Relaxed structures: HfZrTi2O8

In HfZrTi2O8, every Hf atom was replaced by Ge, Nb or Ta. Each began in the structure of HfZrTi2O8, and the atoms and the lattice relaxed within its symmetry.

HfZrTi2O8 (P422), unstable to distortion according to a learned potential, relaxed in r2SCAN (VASP):
{"group": "P422", "cell": {"a": 5.069, "c": 4.876}, "sites": [["Hf", "1d", 0.5, 0.5, 0.5], ["O", "8p", 0.1959, 0.3073, 0.7447], ["Ti", "2e", 0, 0.5, 0], ["Zr", "1b", 0, 0, 0.5]]}

GeZrTi2O8 (P422), unstable to distortion according to a learned potential, relaxed in r2SCAN (VASP):
{"group": "P422", "cell": {"a": 4.967, "c": 4.835}, "sites": [["Ge", "1d", 0.5, 0.5, 0.5], ["O", "8p", 0.2071, 0.3079, 0.7415], ["Ti", "2e", 0, 0.5, 0], ["Zr", "1b", 0, 0, 0.5]]}

GeZrTi2O8 (P422), unstable to distortion according to a learned potential, relaxed in PBEsol (VASP):
{"group": "P422", "cell": {"a": 4.953, "c": 4.829}, "sites": [["Ge", "1d", 0.5, 0.5, 0.5], ["O", "8p", 0.2069, 0.3067, 0.742], ["Ti", "2e", 0, 0.5, 0], ["Zr", "1b", 0, 0, 0.5]]}

NbZrTi2O8 (P422), spin-polarized, unstable to distortion according to a learned potential, relaxed in PBEsol (VASP):
{"group": "P422", "cell": {"a": 5.018, "c": 4.848}, "sites": [["Nb", "1d", 0.5, 0.5, 0.5], ["O", "8p", 0.201, 0.3062, 0.7417], ["Ti", "2e", 0, 0.5, 0], ["Zr", "1b", 0, 0, 0.5]]}

TaZrTi2O8 (P422), spin-polarized, unstable to distortion according to a learned potential, relaxed in PBEsol (VASP):
{"group": "P422", "cell": {"a": 4.993, "c": 4.894}, "sites": [["O", "8p", 0.2057, 0.3073, 0.7381], ["Ta", "1d", 0.5, 0.5, 0.5], ["Ti", "2e", 0, 0.5, 0], ["Zr", "1b", 0, 0, 0.5]]}

GeZrTi2O8 (P422), held on the lattice of HfZrTi2O8, relaxed in r2SCAN (VASP):
{"group": "P422", "cell": {"a": 5.069, "c": 4.876}, "sites": [["Ge", "1d", 0.5, 0.5, 0.5], ["O", "8p", 0.2027, 0.3103, 0.741], ["Ti", "2e", 0, 0.5, 0], ["Zr", "1b", 0, 0, 0.5]]}

GeZrTi2O8 (P422), held on the lattice of HfZrTi2O8, relaxed in PBEsol (VASP):
{"group": "P422", "cell": {"a": 5.048, "c": 4.861}, "sites": [["Ge", "1d", 0.5, 0.5, 0.5], ["O", "8p", 0.2027, 0.309, 0.7415], ["Ti", "2e", 0, 0.5, 0], ["Zr", "1b", 0, 0, 0.5]]}
